Relaxed structures: BeHgZn2Te4

The Zn and Hg atoms of BeHgZn2Te4 were arranged in different patterns on the sites that they share. All patterns used one cell of 16 atoms with 6 of these sites, and the atoms and the lattice relaxed.

BeHgZn2Te4 (Pmm2), Pmm2 order with 29% unlike pairs, relaxed in PBEsol (VASP):
{"group": "Pmm2", "cell": {"a": 4.263, "b": 4.267, "c": 12.279}, "sites": [["Be", "1d", 0.5, 0.5, 0.5096], ["Hg", "1a", 0, 0, 0.2594], ["Te", "1b", 0, 0.5, 0.4058], ["Te", "1b", 0, 0.5, 0.8653], ["Te", "1c", 0.5, 0, 0.1133], ["Te", "1c", 0.5, 0, 0.6155], ["Zn", "1a", 0, 0, 0.741], ["Zn", "1d", 0.5, 0.5, 0.9902]]}

BeHgZn2Te4 (P-4m2), Pmm2 order with 57% unlike pairs, relaxed in PBEsol (VASP):
{"group": "P-4m2", "cell": {"a": 4.264, "c": 12.293}, "sites": [["Be", "1d", 0, 0, 0.5], ["Hg", "1a", 0, 0, 0], ["Te", "2g", 0, 0.5, 0.3944], ["Te", "2g", 0, 0.5, 0.8541], ["Zn", "2f", 0.5, 0.5, 0.2689]]}
